Crystal record: BaMnF6 (Cmme)

The starting structure is that of BaZrF6 (Cmme), with Zr replaced by Mn.

Method
VASP relaxed the atoms and the lattice in PBE+U, with PBE PAW potentials (F, Mn_pv, Ba_sv_GW), a 520 eV cutoff, Gaussian smearing of 0.05 eV, U = 3.9 eV on Mn d and 4×4×4 k-points along the computed cell's own vectors. r2SCAN was run once at that geometry, with no U, from the same starting spins. The spins are collinear and spin–orbit coupling is left out, so no moment has an orbital part. An atom's moment is the part within a sphere round it, so the atoms' moments needn't add up to the cell's. In a test, such moments on V to Ni lay typically 0.2 to 0.4 μB from measured ordered moments. In a test, a search of spin orders like the one below ended with antiparallel spins for three in four known antiferromagnets, and with parallel ones for seven in eight ferromagnets.

Computing times, on virtual CPUs of a shared server
Method | k-points | Work | Runs | Total CPU time
PBE+U (VASP) | 4×4×4 | 1 cell of 16 atoms, relaxed | 7 | 2.9 h
r2SCAN (VASP) | 4×4×4 | 1 cell of 16 atoms, fixed geometry | 1 | 56 min
A total includes any relaxation, mostly from another method's geometry, and further runs for band edges, spin states, other properties or references, whose cells and meshes can differ.

A machine-learned potential finds that the relaxed structure, once disturbed, distorts and gains about 268 meV per atom or more. In a metal, r2SCAN tends to overstate moments. The PBE+U formation energy is against the pure elements, each relaxed by the same method but with no U on Mn. It includes the fitted corrections of Wang et al. (2021) that the Materials Project uses: −0.462 eV for each F and −1.668 eV for each Mn. In a test on known compounds, such values lay typically 0.05 eV per atom from measured enthalpies, and over 0.18 in one case of ten. It doesn't show whether the crystal is stable against other compounds.

Results
Property | Method and value
Net spin moment of the 16-atom cell | PBE+U gives 6.00 μB, r2SCAN gives 6.00 μB
Formation energy | PBE+U gives −2.965 eV/atom
Volume | PBE+U gives 14.85 Å³ per atom

In PBE+U the state given has parallel spins, and no gap or one of under 0.1 eV. Its spins started with sizes of 5 μB on Mn. The crystal was first relaxed from a start with parallel spins, and one other pattern of signs was then tried at that geometry. The first state is the one given. The other had antiparallel spins that cancel, and lay 73 meV per atom of Mn above it. An order that wasn't tried may lie lower. The relaxation kept the symmetry of the atoms and their starting spins. Any distortions of under 0.02 Å were then averaged out.

Structure
The crystal is orthorhombic (Cmme). Its 16-atom cell in extended XYZ format, in Å:
16
Lattice="4.1092 -5.3978 0 4.1092 5.3978 0 0 0 5.3569" pbc="T T T"
F 2.349 1.309 1.301
F 1.76 -1.309 1.301
F 2.349 -1.309 4.056
F 1.76 1.309 4.056
F 4.109 -0.783 0.809
F 4.109 -4.615 0.809
F 4.109 0.783 4.548
F 4.109 4.615 4.548
F 6.458 -1.309 1.301
F 5.87 1.309 1.301
F 6.458 1.309 4.056
F 5.87 -1.309 4.056
Mn 6.164 0 0
Mn 2.055 0 0
Ba 4.109 2.699 2.82
Ba 4.109 -2.699 2.537

Spin moments in μB, in the same order of atoms:
PBE+U: −0.05 −0.05 −0.05 −0.05 −0.19 −0.19 −0.19 −0.19 −0.05 −0.05 −0.05 −0.05 3.55 3.55 −0.01 −0.01
r2SCAN: 0.00 0.00 0.00 0.00 −0.06 −0.06 −0.06 −0.06 0.00 0.00 0.00 0.00 3.06 3.06 0.00 0.00